Relaxed structures: HfTiS2Se2

One point defect at a time was put into HfTiS2Se2: Ti vacancy; Ti-on-Hf antisite; Ti interstitial. The perfect cell has 24 atoms. Its lattice was held, and the atoms relaxed.

A neutral Ti vacancy in HfTiS2Se2 (P2/m), 24-atom cell, relaxed in PBE+D3(BJ) (GPAW):
{"group": "C2/m", "cell": {"a": 11.643, "b": 14.203, "c": 8.384, "beta": 132.83}, "sites": [["Hf", "8j", 0.248, 0.3769, 0.5092], ["S", "4i", 0.2066, 0.5, 0.6699], ["S", "4i", 0.22, 0, 0.6786], ["S", "8j", 0.2162, 0.2452, 0.6799], ["Se", "8j", 0.0523, 0.1284, 0.8454], ["Se", "8j", 0.0591, 0.3766, 0.8414], ["Ti", "2b", 0, 0.5, 0], ["Ti", "4g", 0, 0.2506, 0]]}

A neutral Ti-on-Hf antisite in HfTiS2Se2 (P2/m), 24-atom cell, relaxed in PBE+D3(BJ) (GPAW):
{"group": "C2/m", "cell": {"a": 11.643, "b": 14.203, "c": 8.384, "beta": 132.83}, "sites": [["Hf", "2c", 0, 0, 0.5], ["Hf", "4h", 0, 0.2517, 0.5], ["S", "8j", 0.0309, 0.1254, 0.3172], ["S", "8j", 0.0312, 0.3798, 0.3237], ["Se", "4i", 0.1943, 0.5, 0.1599], ["Se", "4i", 0.2029, 0, 0.1734], ["Se", "8j", 0.1944, 0.2505, 0.1604], ["Ti", "2d", 0, 0.5, 0.5], ["Ti", "8j", 0.249, 0.3758, 0.9966]]}

A neutral Ti interstitial in HfTiS2Se2 (P2/m), 24-atom cell, relaxed in PBE+D3(BJ) (GPAW):
{"group": "C2/m", "cell": {"a": 11.643, "b": 14.203, "c": 8.384, "beta": 132.83}, "sites": [["Hf", "4f", 0.25, 0.25, 0.5], ["Hf", "4i", 0.2413, 0, 0.5047], ["S", "8j", 0.2104, 0.3786, 0.6741], ["S", "8j", 0.2166, 0.1286, 0.6839], ["Se", "4i", 0.056, 0.5, 0.8494], ["Se", "4i", 0.0611, 0, 0.8411], ["Se", "8j", 0.0545, 0.2462, 0.8356], ["Ti", "2d", 0, 0.5, 0.5], ["Ti", "4g", 0, 0.1198, 0], ["Ti", "4g", 0, 0.3618, 0]]}
